Relaxed structures: SrLaAgSe3

One point defect at a time was put into SrLaAgSe3: La vacancy; Ag-on-La antisite. The perfect cell has 36 atoms. Its lattice was held, and the atoms relaxed.

SrLaAgSe3 (C2/m), relaxed in PBEsol:
{"group": "C2/m", "cell": {"a": 18.597, "b": 4.206, "c": 8.524, "beta": 104.1}, "sites": [["Ag", "4i", 0.032, 0, 0.7107], ["La", "4i", 0.1645, 0.5, 0.5939], ["Se", "2a", 0, 0, 0], ["Se", "2d", 0, 0.5, 0.5], ["Se", "4i", 0.1708, 0, 0.3512], ["Se", "4i", 0.1789, 0, 0.8436], ["Sr", "4i", 0.1263, 0.5, 0.0717]]}

A neutral La vacancy in SrLaAgSe3 (C2/m), 36-atom cell, relaxed in PBEsol:
35
Lattice="2.0794 4.2056 -8.2667 -9.2983 -2.1028 -0.0026 -2.0794 8.4113 8.2667" pbc="T T T"
Se -0.879 4.206 -6.8
Ag -7.8 2.05 -5.927
Se -5.269 2.117 -5.446
La -1.778 6.204 -4.866
Se 0.971 2.208 -4.079
Se -8.237 4.26 -4.008
La -5.326 4.205 -3.301
Se -2.501 4.255 -2.858
Se -2.396 8.403 -2.921
Ag -8.28 6.45 -2.374
Ag -8.152 2.113 -2.348
Se -5.769 6.318 -1.285
Se -5.642 2.075 -1.24
Sr -2.247 2.124 -0.715
Sr -2.253 6.296 -0.575
Sr -2.284 10.456 -0.573
Se -0.014 4.226 0.029
Se -9.297 6.33 0.085
Sr -7.198 0.03 0.547
Sr -7.067 4.193 0.643
Sr -7.027 8.381 0.618
Se -3.67 8.349 1.209
Se -3.674 4.17 1.334
Ag -1.233 4.079 2.382
Ag -1.351 8.648 2.443
Se -6.811 2.055 2.899
Se -6.856 6.299 2.927
La -3.897 6.401 3.359
Se -10.243 4.164 3.97
La -7.399 4.179 4.914
La -7.453 8.408 4.919
Se -4.554 8.338 5.421
Ag -10.337 6.264 5.594
Se -7.917 6.293 6.933
Se -2.042 8.399 8.084

A neutral Ag-on-La antisite in SrLaAgSe3 (C2/m), 36-atom cell, relaxed in PBEsol:
36
Lattice="2.0794 4.2056 -8.2667 -9.2983 -2.1028 -0.0026 -2.0794 8.4113 8.2667" pbc="T T T"
Se -0.886 4.131 -6.721
Ag -7.745 2.054 -5.913
Se -5.159 2.11 -5.491
La -1.782 6.227 -4.89
Ag -1.909 1.874 -4.646
Se 0.828 2.197 -4.043
Se -8.238 4.289 -4.043
La -5.347 4.205 -3.355
Se -2.465 4.111 -2.981
Se -2.423 8.4 -2.928
Ag -8.152 2.154 -2.371
Ag -8.139 6.365 -2.331
Se -5.652 2.088 -1.288
Se -5.612 6.311 -1.299
Sr -2.284 2.121 -0.667
Sr -2.317 6.328 -0.575
Sr -2.262 10.471 -0.575
Se -0.062 4.258 -0.005
Se -0.023 8.416 0.046
Sr -7.217 0.044 0.492
Sr -7.028 8.387 0.543
Sr -7.081 4.208 0.589
Se -3.699 4.216 1.344
Se -3.712 8.565 1.403
Ag -1.239 4.14 2.366
Ag -1.202 8.508 2.476
Se -6.81 2.061 2.857
Se -6.879 6.314 2.885
La -3.93 6.437 3.377
Se -10.304 4.145 4.069
La -7.419 4.186 4.875
La -7.573 8.42 4.855
Se -4.67 8.383 5.426
Ag -10.171 6.293 5.635
Se -7.783 6.306 6.925
Se -2.061 8.428 8.043
